Computed properties of HfGeSi2Se8 (P3m1)

HfGeSi2Se8 was derived from SnGeSi2O8 (P3m1; itself made from SiO2 by substitution) by replacing Sn by Hf, then replacing O by Se.

Method
We optimised the atoms and lattice with plane-wave r2SCAN in VASP, keeping the symmetry. For comparison we relaxed it with PBE (VASP) and the machine-learned potential MACE-MPA-0.

Computing times, on virtual CPUs of a shared server
Method | k-points | One run
r2SCAN (VASP) | 4×4×2 | 4.1 min on 2 CPUs
PBE (VASP) | 4×4×2 | 3.8 min on 1 CPU
MACE-MPA-0 | n/a | under 1 s on 1 CPU
One run is the wall time to compute the 12-atom cell from scratch, at fixed geometry with those k-points, plus any analysis of its bands, orbitals and charges, which differs between methods.

A machine-learned potential finds that this structure, once disturbed, distorts and gains at least 365 meV per atom.

Properties
Formation energy (eV/atom): r2SCAN gives −0.114, PBE gives −0.087, MACE-MPA-0 gives −0.129
Volume per atom (Å³): r2SCAN gives 49.00, PBE gives 50.19, MACE-MPA-0 gives 51.97

It has no band gap in r2SCAN. Local-orbital LDA in the program SIESTA disagrees on the formation energy, giving 0.100 eV/atom. mBJ in the program VASP has no result, as it failed a test of convergence.

Stability
At 0 K, MACE-MPA-0 finds it unstable, with imaginary vibration at the zone centre (down to 65i cm⁻¹).

Structure
The crystal is trigonal (P3m1). Its primitive cell in extended XYZ format, in Å:
12
Lattice="7.4696 0 0 -3.7348 6.4689 0 0 0 12.168" pbc="T T T"
Se -1.84 3.25 11.906
Se 3.735 0.264 5.722
Se 2.096 3.102 5.722
Se 1.84 3.25 11.906
Se 3.735 2.156 9.24
Se 0 4.313 3.435
Se 5.374 3.102 5.722
Se 0 6.437 11.906
Si 3.735 2.156 11.644
Si 3.735 2.156 7.091
Ge 0 4.313 5.918
Hf 0 4.313 1.051